Relaxed structures: TiWN2

Hydrostatic pressure was applied to TiWN2. The atoms and the lattice relaxed at each pressure.

TiWN2 (R-3m), unstable to distortion according to a learned potential, relaxed in PBEsol (Quantum ESPRESSO):
{"group": "R-3m", "cell": {"a": 2.977, "c": 15.019}, "sites": [["N", "6c", 0, 0, 0.2538], ["Ti", "3a", 0, 0, 0], ["W", "3b", 0, 0, 0.5]]}

TiWN2 (R-3m), unstable to distortion according to a learned potential, relaxed in r2SCAN (VASP):
{"group": "R-3m", "cell": {"a": 2.987, "c": 15.244}, "sites": [["N", "6c", 0, 0, 0.2545], ["Ti", "3a", 0, 0, 0], ["W", "3b", 0, 0, 0.5]]}

TiWN2 (R-3m), at 1.5 GPa, relaxed in PBEsol (Quantum ESPRESSO):
{"group": "R-3m", "cell": {"a": 2.974, "c": 14.994}, "sites": [["N", "6c", 0, 0, 0.2539], ["Ti", "3a", 0, 0, 0], ["W", "3b", 0, 0, 0.5]]}

TiWN2 (R-3m), at 3 GPa, relaxed in PBEsol (Quantum ESPRESSO):
{"group": "R-3m", "cell": {"a": 2.97, "c": 14.974}, "sites": [["N", "6c", 0, 0, 0.2539], ["Ti", "3a", 0, 0, 0], ["W", "3b", 0, 0, 0.5]]}

TiWN2 (R-3m), at 6 GPa, relaxed in PBEsol (Quantum ESPRESSO):
{"group": "R-3m", "cell": {"a": 2.961, "c": 14.935}, "sites": [["N", "6c", 0, 0, 0.254], ["Ti", "3a", 0, 0, 0], ["W", "3b", 0, 0, 0.5]]}

TiWN2 (R-3m), at 6 GPa, relaxed in r2SCAN (VASP):
{"group": "R-3m", "cell": {"a": 2.97, "c": 15.164}, "sites": [["N", "6c", 0, 0, 0.2546], ["Ti", "3a", 0, 0, 0], ["W", "3b", 0, 0, 0.5]]}
